Relaxed structures: LuSiGeNbO8

Hydrostatic pressure was applied to LuSiGeNbO8. The atoms and the lattice relaxed at each pressure.

LuSiGeNbO8 (I-4m2), relaxed in rVV10 (our DFT code):
{"group": "I-4m2", "cell": {"a": 6.74, "c": 6.165}, "sites": [["Ge", "2d", 0, 0.5, 0.75], ["Lu", "2c", 0, 0.5, 0.25], ["Nb", "2a", 0, 0, 0], ["O", "8i", 0, 0.1758, 0.3154], ["O", "8i", 0, 0.2994, 0.936], ["Si", "2b", 0, 0, 0.5]]}

LuSiGeNbO8 (I-4m2), at 2 GPa, relaxed in PBE (VASP):
{"group": "I-4m2", "cell": {"a": 6.714, "c": 6.11}, "sites": [["Ge", "2d", 0, 0.5, 0.75], ["Lu", "2c", 0, 0.5, 0.25], ["Nb", "2a", 0, 0, 0], ["O", "8i", 0, 0.1754, 0.3136], ["O", "8i", 0, 0.2991, 0.9351], ["Si", "2b", 0, 0, 0.5]]}

LuSiGeNbO8 (I-4m2), at 2 GPa, relaxed in rVV10 (our DFT code):
{"group": "I-4m2", "cell": {"a": 6.714, "c": 6.15}, "sites": [["Ge", "2d", 0, 0.5, 0.75], ["Lu", "2c", 0, 0.5, 0.25], ["Nb", "2a", 0, 0, 0], ["O", "8i", 0, 0.1762, 0.3155], ["O", "8i", 0, 0.2992, 0.9359], ["Si", "2b", 0, 0, 0.5]]}

LuSiGeNbO8 (I-4m2), at 4 GPa, relaxed in PBE (VASP):
{"group": "I-4m2", "cell": {"a": 6.689, "c": 6.096}, "sites": [["Ge", "2d", 0, 0.5, 0.75], ["Lu", "2c", 0, 0.5, 0.25], ["Nb", "2a", 0, 0, 0], ["O", "8i", 0, 0.1758, 0.3137], ["O", "8i", 0, 0.2989, 0.9351], ["Si", "2b", 0, 0, 0.5]]}

LuSiGeNbO8 (I-4m2), at 4 GPa, relaxed in rVV10 (our DFT code):
{"group": "I-4m2", "cell": {"a": 6.689, "c": 6.136}, "sites": [["Ge", "2d", 0, 0.5, 0.75], ["Lu", "2c", 0, 0.5, 0.25], ["Nb", "2a", 0, 0, 0], ["O", "8i", 0, 0.1765, 0.3156], ["O", "8i", 0, 0.299, 0.9359], ["Si", "2b", 0, 0, 0.5]]}

LuSiGeNbO8 (I-4m2), at 8 GPa, relaxed in PBE (VASP):
{"group": "I-4m2", "cell": {"a": 6.642, "c": 6.069}, "sites": [["Ge", "2d", 0, 0.5, 0.75], ["Lu", "2c", 0, 0.5, 0.25], ["Nb", "2a", 0, 0, 0], ["O", "8i", 0, 0.1765, 0.3138], ["O", "8i", 0, 0.2985, 0.935], ["Si", "2b", 0, 0, 0.5]]}

LuSiGeNbO8 (I-4m2), at 8 GPa, relaxed in rVV10 (our DFT code):
{"group": "I-4m2", "cell": {"a": 6.644, "c": 6.108}, "sites": [["Ge", "2d", 0, 0.5, 0.75], ["Lu", "2c", 0, 0.5, 0.25], ["Nb", "2a", 0, 0, 0], ["O", "8i", 0, 0.1772, 0.3157], ["O", "8i", 0, 0.2987, 0.9358], ["Si", "2b", 0, 0, 0.5]]}

LuSiGeNbO8 (I-4m2), at 8 GPa, relaxed in r2SCAN (our DFT code):
{"group": "I-4m2", "cell": {"a": 6.586, "c": 6.018}, "sites": [["Ge", "2d", 0, 0.5, 0.75], ["Lu", "2c", 0, 0.5, 0.25], ["Nb", "2a", 0, 0, 0], ["O", "8i", 0, 0.177, 0.3149], ["O", "8i", 0, 0.2989, 0.934], ["Si", "2b", 0, 0, 0.5]]}
